Hf3Ti2In (Cmmm)

The starting structure is a calculated one from the Alexandria database (agm005640894).

The geometry is from r2SCAN (our DFT code, 500 eV cutoff) under symmetry constraints. Values from the hybrid HSE06 (our DFT code), PBEsol (our DFT code) and the machine-learned potential PET-MAD-S 1.6 follow a separate relaxation.

Computing times, on virtual CPUs of a shared AMD EPYC server
Method | k-points | One run
r2SCAN (our DFT code) | 9×9×8 | 79 s on 1 CPU
r2SCAN (VASP) | 9×9×8 | not given
PBEsol (our DFT code) | 9×9×8 | 57 s on 1 CPU
MS-PBEl (VASP) | 9×9×8 | not given
r2SCAN+D3(BJ) (our DFT code) | 9×9×8 | 52 s on 1 CPU
HSE06 (our DFT code) | 7×7×7 | 33 s on 8 CPUs
PET-MAD-S 1.6 | n/a | under 1 s on 1 CPU
PBEsol+DMFT (w2dynamics) | 8×8×8 | not given
One run is the wall time to compute the 6-atom cell from scratch, at fixed geometry with those k-points, plus any analysis of its bands, orbitals and charges, which differs between methods. DMFT's k-points and times are for primitive cells, which can have fewer atoms, and one run covers its bands and all the iterations of its loop.

HSE06 tends to make a metal's bands too wide and its moments too large, so a GGA is often nearer to measurement. The density of states is a broadened average over interpolated bands, and can be 20% or more from the value at the Fermi level itself.

The crystal is orthorhombic (Cmmm). Its primitive cell in fractional coordinates:
a, b, c = 7.008, 7.008, 4.219 Å; α, β, γ = 90°, 90°, 143.86°
Ti 0.8259 0.1741 0.5
Ti 0.1741 0.8259 0.5
In 0.5 0.5 0.5
Hf 0 0 0
Hf 0.6691 0.3309 0
Hf 0.3309 0.6691 0

Property | r2SCAN | HSE06 | PBEsol | PET-MAD-S 1.6
Formation energy (eV/atom) | −0.086 | −0.055 | −0.084 | −0.086
Volume per atom (Å³) | 20.37 | 20.60 | 19.72 | 20.30
Bulk modulus (GPa) | n/a | 107 | 111 | 99
Density of states at E_F (states/eV per atom) | 1.11 | 0.76 | 1.23 | n/a
Shear modulus (GPa) | n/a | n/a | 46 | 46
Debye temperature from elasticity (K) | n/a | n/a | 258 | 260
Highest phonon at Γ (cm⁻¹) | 232 | 255 | 220 | 214

It has no band gap in r2SCAN, and the states at the Fermi level are mainly Hf d and Ti d. It has none in HSE06 either. Dynamical mean-field theory (PBEsol+DMFT in w2dynamics; U = 3.7 eV and J = 0.57 eV on Ti d) describes the paramagnet at 600 K. Such results depend on U and J. The paramagnet is a Fermi liquid. It has a mass enhancement of 1.1 and no large unscreened d moment.

At 0 K, r2SCAN finds no imaginary vibration at the zone centre.